Tetragonal Au2SnCuIn2 from first principles

This crystal was derived from Au2AgCuIn2 (P-4m2; itself made from AuIn2 by substitution) by replacing Ag by Sn.

We optimised the atoms and lattice with plane-wave r2SCAN in our DFT code, keeping the symmetry. For comparison we relaxed it with the hybrid HSE06 (our DFT code), PBEsol (our DFT code) and the machine-learned potential SevenNet-l3i5.

Computing times, on virtual CPUs of a shared AMD EPYC server
Method | k-points | One run
r2SCAN (our DFT code) | 10×10×6 | 91 s on 1 CPU
r2SCAN (VASP) | 10×10×6 | not given
PBEsol (our DFT code) | 10×10×6 | 49 s on 1 CPU
r2SCAN-L (VASP) | 10×10×6 | not given
r2SCAN+SOC (our DFT code) | 10×10×6 | 1.9 min on 2 CPUs
HSE06 (our DFT code) | 8×8×5 | 83 s on 6 CPUs
SevenNet-l3i5 | n/a | under 1 s on 1 CPU
One run is the wall time to compute the 6-atom cell from scratch, at fixed geometry with those k-points, plus any analysis of its bands, orbitals and charges, which differs between methods.

HSE06 tends to make a metal's bands too wide and its moments too large, so a GGA is often nearer to measurement. The density of states is a broadened average over interpolated bands, and can be 20% or more from the value at the Fermi level itself.

Property | r2SCAN | HSE06 | PBEsol | SevenNet-l3i5
Formation energy (eV/atom) | −0.089 | −0.093 | −0.070 | −0.078
Volume per atom (Å³) | 22.06 | 22.30 | 21.67 | 23.14
Bulk modulus (GPa) | n/a | 74 | n/a | n/a
Density of states at E_F (states/eV per atom) | 0.36 | 0.34 | 0.37 | n/a
Highest phonon at Γ (cm⁻¹) | n/a | 156 | 162 | 131

It has no band gap in r2SCAN. It has none in HSE06 either.

At 0 K, HSE06 finds no imaginary vibration at the zone centre, though SevenNet-l3i5 finds almost no stiffness against one strain.

The crystal is tetragonal (P-4m2). Its primitive cell in POSCAR format:
Au2SnCuIn2
1.0
4.5328 0 0
0 4.5328 0
0 0 6.4408
Cu Sn In Au
1 1 2 2
Direct
0 0 0.5
0.5 0.5 0
0 0 0
0.5 0.5 0.5
0.5 0 0.7375
0 0.5 0.2626